Crystal record: Mn2Fe4HgGe (R-3m)

This crystal was derived from Mn2Co4HgGe (C2/m; itself made from Ni2MnGa by substitution) by replacing Co by Fe. The last PBE run on this cell left a force of 0.57 eV/Å and a stress of 2.2 GPa, so it isn't at rest in the electronic state that this run found. That state may be a false one, with values that are far off.

We optimised the atoms and lattice with plane-wave PBE in VASP, keeping the symmetry. We then ran r2SCAN (our DFT code) on the result. For comparison we relaxed it with the machine-learned potential SevenNet-l3i5 and LDA (our DFT code).

Computing times, on virtual CPUs of a shared Intel Xeon (Granite Rapids) server
Method | k-points | One run
PBE (VASP) | 10×10×10 | not given
LDA (our DFT code) | 10×10×10 | 2.8 min on 2 CPUs
r2SCAN (our DFT code) | 10×10×10 | 2.7 min on 4 CPUs
SevenNet-l3i5 | n/a | under 1 s on 1 CPU
One run is the wall time to compute the 8-atom cell from scratch, at fixed geometry with those k-points, plus any analysis of its bands, orbitals and charges, which differs between methods.

The density of states is a broadened average over interpolated bands, and can be 20% or more from the value at the Fermi level itself. The formation energy's elemental references include antiferromagnetic fcc Mn. Bulk Mn2Fe4HgGe was computed with parallel spins. At its relaxed geometry under PBE, one antiparallel start ends about 70 meV per magnetic atom lower, so the moment, gap and stability given are not the ground state's.

The crystal is trigonal (R-3m). Its primitive cell in fractional coordinates:
a, b, c = 4.154, 4.154, 7.328 Å; α, β, γ = 106.47°, 106.47°, 60°
Mn 0.252 0.252 0.7559
Mn 0.748 0.748 0.2441
Fe 0.8861 0.8861 0.6582
Fe 0.631 0.631 0.893
Fe 0.369 0.369 0.107
Fe 0.1139 0.1139 0.3418
Ge 0 0 0
Hg 0.5 0.5 0.5

Property | Method and value
Formation energy (eV/atom) | PBE gives 0.250, SevenNet-l3i5 gives 0.162
Spin moment per atom (μB) | PBE gives 1.43, r2SCAN gives 1.98, LDA gives 0.52
Volume per atom (Å³) | PBE gives 12.94, SevenNet-l3i5 gives 13.04
Bulk modulus (GPa) | SevenNet-l3i5 gives 160
Density of states at E_F (states/eV per atom) | PBE gives 1.42, r2SCAN gives 1.01, LDA gives 0.62

It has no band gap in PBE, and the states at the Fermi level are mainly Fe d and Mn d.

At 0 K, SevenNet-l3i5 finds it unstable, with imaginary vibration in a supercell of 32 atoms (down to 68i cm⁻¹). In PBE it is unstable against its elements.